Relaxed structures: FeB

In FeB, one Fe atom in 12 was replaced by Be or Sc. All runs used one cell of 24 atoms, in which the atoms and the lattice relaxed.

Be substituting for Fe in FeB (Cmcm), 1 in 12, spin-polarized, relaxed in r2SCAN:
{"group": "Imm2", "cell": {"a": 5.832, "b": 8.691, "c": 7.524}, "sites": [["B", "2a", 0, 0, 0.3075], ["B", "2b", 0, 0.5, 0.8029], ["B", "4c", 0.2494, 0.5, 0.9404], ["B", "4d", 0, 0.1676, 0.8119], ["B", "4d", 0, 0.3338, 0.3076], ["B", "8e", 0.2497, 0.3321, 0.4423], ["Be", "2a", 0, 0, 0.026], ["Fe", "2b", 0, 0.5, 0.5199], ["Fe", "4c", 0.2453, 0, 0.7327], ["Fe", "4d", 0, 0.1653, 0.5211], ["Fe", "4d", 0, 0.3356, 0.0193], ["Fe", "8e", 0.2464, 0.1656, 0.2271]]}

Be substituting for Fe in FeB (Cmcm), 1 in 12, spin-polarized, relaxed in PBEsol:
{"group": "Imm2", "cell": {"a": 5.92, "b": 8.471, "c": 7.287}, "sites": [["B", "2a", 0, 0, 0.5627], ["B", "2b", 0, 0.5, 0.0441], ["B", "4c", 0.2484, 0, 0.6996], ["B", "4d", 0, 0.176, 0.0538], ["B", "4d", 0, 0.3398, 0.5489], ["B", "8e", 0.2491, 0.1689, 0.1958], ["Be", "2a", 0, 0, 0.2764], ["Fe", "2b", 0, 0.5, 0.761], ["Fe", "4c", 0.2283, 0, 0.9931], ["Fe", "4d", 0, 0.1724, 0.7695], ["Fe", "4d", 0, 0.3398, 0.2619], ["Fe", "8e", 0.235, 0.162, 0.4797]]}

Sc substituting for Fe in FeB (Cmcm), 1 in 12, spin-polarized, relaxed in r2SCAN:
{"group": "Imm2", "cell": {"a": 5.882, "b": 8.876, "c": 7.759}, "sites": [["B", "2a", 0, 0, 0.5788], ["B", "2b", 0, 0.5, 0.0569], ["B", "4c", 0.246, 0.5, 0.194], ["B", "4d", 0, 0.173, 0.0593], ["B", "4d", 0, 0.3287, 0.5529], ["B", "8e", 0.2439, 0.3259, 0.6831], ["Fe", "2b", 0, 0.5, 0.7658], ["Fe", "4c", 0.2492, 0.5, 0.4791], ["Fe", "4d", 0, 0.1658, 0.7743], ["Fe", "4d", 0, 0.336, 0.2708], ["Fe", "8e", 0.245, 0.3357, 0.9813], ["Sc", "2a", 0, 0, 0.2801]]}

Sc substituting for Fe in FeB (Cmcm), 1 in 12, spin-polarized, relaxed in PBEsol:
{"group": "Imm2", "cell": {"a": 5.896, "b": 8.667, "c": 7.527}, "sites": [["B", "2a", 0, 0, 0.1989], ["B", "2b", 0, 0.5, 0.6627], ["B", "4c", 0.244, 0, 0.046], ["B", "4d", 0, 0.1652, 0.7057], ["B", "4d", 0, 0.3252, 0.202], ["B", "8e", 0.2418, 0.1745, 0.563], ["Fe", "2a", 0, 0, 0.4934], ["Fe", "4c", 0.2402, 0.5, 0.2645], ["Fe", "4d", 0, 0.1687, 0.9867], ["Fe", "4d", 0, 0.3284, 0.4789], ["Fe", "8e", 0.2463, 0.3389, 0.7644], ["Sc", "2b", 0, 0.5, 0.9677]]}
